Relaxed structures: Hf4ZrS5Se5

Sheets with different numbers of layers were taken from layered Hf4ZrS5Se5, stacked as in the bulk. Each sheet stands free in vacuum, and its atoms and in-plane lattice relaxed.

A sheet of Hf4ZrS5Se5 (Cm), 1 layer, relaxed in HSE06+D3 (VASP):
15
Lattice="3.6914 0 0 -1.8455 15.9717 0 0 0 16.0562" pbc="T T F"
Se 0 2.133 6.52
Se 1.846 5.327 6.518
Se 0 8.521 6.534
Se 1.846 11.703 6.549
Se 0 14.914 6.537
Hf 0 0.011 8.131
Hf 1.846 3.197 8.118
Hf 0 6.383 8.122
Hf 1.846 9.569 8.144
Zr 0 12.778 8.169
S 1.846 1.08 9.508
S 0 4.257 9.501
S 1.846 7.434 9.51
S 0 10.611 9.537
S 1.846 13.883 9.548

A sheet of Hf4ZrS5Se5 (Cm), 1 layer, relaxed in rVV10 (our DFT code):
15
Lattice="3.7439 -0.0001 0 -1.8717 16.1808 0 0 0 16.0562" pbc="T T F"
Se 0 2.159 6.492
Se 1.872 5.397 6.49
Se 0 8.634 6.505
Se 1.872 11.859 6.522
Se 0 15.106 6.509
Hf 0 0.007 8.141
Hf 1.872 3.238 8.126
Hf 0 6.467 8.131
Hf 1.872 9.698 8.152
Zr 0 12.945 8.177
S 1.872 1.092 9.528
S 0 4.313 9.521
S 1.872 7.534 9.53
S 0 10.755 9.555
S 1.872 14.06 9.565

A sheet of Hf4ZrS5Se5 (Cm), 1 layer, relaxed in r2SCAN+D3(BJ) (our DFT code):
15
Lattice="3.7083 0 0 -1.8539 16.0358 0 0 0 16.0562" pbc="T T F"
Se 0 2.141 6.519
Se 1.854 5.348 6.517
Se 0 8.555 6.533
Se 1.854 11.749 6.548
Se 0 14.973 6.536
Hf 0 0.01 8.132
Hf 1.854 3.21 8.119
Hf 0 6.409 8.123
Hf 1.854 9.608 8.145
Zr 0 12.829 8.17
S 1.854 1.084 9.508
S 0 4.274 9.501
S 1.854 7.465 9.511
S 0 10.655 9.537
S 1.854 13.939 9.547

A sheet of Hf4ZrS5Se5 (Cm), 2 layers, relaxed in HSE06+D3 (VASP):
30
Lattice="3.6879 0 0 -1.8437 15.9565 0 0 0 22.0832" pbc="T T F"
Se 0.001 2.135 6.439
Se 1.844 5.323 6.441
Se 0.001 14.903 6.449
Se 0.001 8.511 6.452
Se 1.845 11.69 6.46
Hf 0 0.011 8.045
Hf 1.844 3.195 8.04
Hf 0 6.377 8.045
Hf 1.844 9.561 8.06
Zr 0.001 12.766 8.079
S 1.844 1.077 9.424
S 0.001 4.253 9.422
S 1.844 7.431 9.431
S 0.001 10.604 9.45
S 1.845 13.869 9.457
Se -0.001 2.124 12.634
Se 1.843 5.313 12.643
Se 1.843 11.707 12.646
Se -0.001 14.894 12.638
Se -0.001 8.495 12.653
Hf 3.687 -0.001 14.235
Hf 1.843 3.181 14.234
Hf -0.001 6.364 14.248
Hf -0.001 12.771 14.242
Zr 1.843 9.569 14.271
S 1.843 1.059 15.618
S -0.001 4.235 15.621
S 1.843 7.406 15.641
S 1.843 13.837 15.622
S -0.001 10.671 15.654

A sheet of Hf4ZrS5Se5 (Cm), 2 layers, relaxed in rVV10 (our DFT code):
30
Lattice="3.7425 0 0 -1.871 16.1734 0 0 0 22.0832" pbc="T T F"
Se 0 2.163 6.486
Se 1.871 5.396 6.489
Se 0 8.627 6.498
Se 1.872 11.851 6.505
Se 0 15.102 6.493
Hf 0 0.007 8.127
Hf 1.871 3.237 8.123
Hf 0 6.465 8.13
Hf 1.872 9.695 8.141
Zr 0 12.939 8.158
S 1.871 1.088 9.521
S 0 4.311 9.521
S 1.872 7.535 9.529
S 0 10.753 9.545
S 1.872 14.051 9.55
Se -0.001 2.153 12.531
Se 1.871 5.386 12.537
Se -0.001 8.613 12.546
Se 1.871 11.865 12.542
Se 0 15.095 12.536
Hf 3.742 -0.001 14.171
Hf 1.871 3.226 14.17
Hf -0.001 6.454 14.181
Zr 1.871 9.699 14.201
Hf -0.001 12.941 14.18
S 1.871 1.074 15.566
S -0.001 4.295 15.568
S 1.871 7.512 15.584
S -0.001 10.81 15.596
S 1.871 14.023 15.57

A sheet of Hf4ZrS5Se5 (Cm), 2 layers, relaxed in r2SCAN+D3(BJ) (our DFT code):
30
Lattice="3.7049 -0.0001 0 -1.8524 16.0194 0 0 0 22.0832" pbc="T T F"
Se 0 2.143 6.504
Se 1.853 5.344 6.507
Se 0 8.544 6.518
Se 1.853 11.735 6.526
Se 0 14.96 6.513
Hf 0 0.011 8.112
Hf 1.853 3.207 8.107
Hf 0 6.403 8.113
Hf 1.853 9.6 8.128
Zr 0 12.816 8.146
S 1.853 1.08 9.491
S 0 4.27 9.491
S 1.853 7.461 9.5
S 0 10.647 9.518
S 1.853 13.923 9.524
Se -0.001 2.132 12.568
Se 1.852 5.333 12.575
Se -0.001 8.527 12.581
Se 1.852 11.755 12.576
Se -0.001 14.953 12.571
Hf 3.704 -0.001 14.171
Hf 1.852 3.195 14.171
Hf -0.001 6.39 14.183
Zr 1.852 9.607 14.2
Hf -0.001 12.821 14.177
S 1.852 1.063 15.554
S -0.001 4.253 15.557
S 1.852 7.438 15.573
S -0.001 10.711 15.584
S 1.852 13.89 15.557
